Relaxed structures: HfTiNbN3

In HfTiNbN3, every Ti atom was replaced by Cr or Ta. Each began in the structure of HfTiNbN3, and the atoms and the lattice relaxed within its symmetry.

HfTiNbN3 (I4mm), relaxed in PBE (VASP):
{"group": "I4mm", "cell": {"a": 3.119, "c": 13.348}, "sites": [["Hf", "2a", 0, 0, 0.9974], ["N", "2a", 0, 0, 0.1651], ["N", "2a", 0, 0, 0.4989], ["N", "2a", 0, 0, 0.837], ["Nb", "2a", 0, 0, 0.677], ["Ti", "2a", 0, 0, 0.3246]]}

HfCrNbN3 (I4mm), held on the lattice of HfTiNbN3, spin-polarized, relaxed in PBE (VASP):
{"group": "I4mm", "cell": {"a": 3.119, "c": 13.348}, "sites": [["Cr", "2a", 0, 0, 0.3245], ["Hf", "2a", 0, 0, 0.9921], ["N", "2a", 0, 0, 0.167], ["N", "2a", 0, 0, 0.4985], ["N", "2a", 0, 0, 0.8353], ["Nb", "2a", 0, 0, 0.6826]]}
